Crystal record: BeTl2SiTe4 (I-42m)

The starting structure is a calculated one, made by putting other elements into a structure from the Materials Project or the Crystallography Open Database and relaxing it with the learned potential PET-OMat.

Our DFT code relaxed the cell in HSE06, with our DFT code's soft PAW datasets, plane waves to 420 eV, Gaussian smearing of 0.02 eV. That geometry also served for r2SCAN+SOC (our DFT code) and the hybrid HISS+SOC (our DFT code). A copy was also relaxed with r2SCAN (our DFT code).

Computing times, on virtual CPUs of a shared Intel Xeon server
Method | k-points | One run
HSE06 (our DFT code) | 5×5×5 | 52 s on 4 CPUs
HSE06 (VASP) | 3×3×3 | not given
r2SCAN (our DFT code) | 5×5×5 | 66 s on 1 CPU
r2SCAN+SOC (our DFT code) | 5×5×5 | 80 s on 2 CPUs
MS0 (VASP) | 5×5×5 | not given
HISS+SOC (our DFT code) | 3×3×3 | 3.9 min on 4 CPUs
One run is the wall time to compute the 8-atom cell from scratch, at fixed geometry with those k-points, plus any analysis of its bands, orbitals and charges, which differs between methods. Semilocal runs correct the energies, forces and stresses of HSE06 (VASP) and HISS+SOC (our DFT code) for a coarse k-mesh, and a single run's time leaves them out.

HISS is a doubly range-separated hybrid on PBE, with exact exchange only at middle range.

Tetragonal, I-42m (No. 121), with a = 8.547 Å, c = 6.588 Å
Be 2a (0, 0, 0)
Si 2b (0, 0, 1/2)
Te 8i (0.343, 0.343, 0.253)
Tl 4c (0, 1/2, 0)

Be has 4 Te at 2.49 Å; Si has 4 Te at 2.52 Å.

Property | HSE06 | r2SCAN | r2SCAN+SOC | HISS+SOC
Band gap (eV) | 0.82 | 0.72 | 0.48 | 0.69
Formation energy (eV/atom) | −0.311 | −0.313 | n/a | n/a
Volume per atom (Å³) | 30.08 | 30.23 | n/a | n/a
Harmonic-mean electron mass (m_e) | n/a | 0.405 | 0.432 | 0.396
Harmonic-mean hole mass (m_e) | n/a | 0.54 | 0.50 | 0.43

In HSE06 the gap is indirect; the valence edge is mainly Te p and Tl s. PBEsol in our DFT code disagrees on the band gap, giving 0.18 eV.

At 0 K, PBEsol in our DFT code finds no imaginary vibration at the zone centre.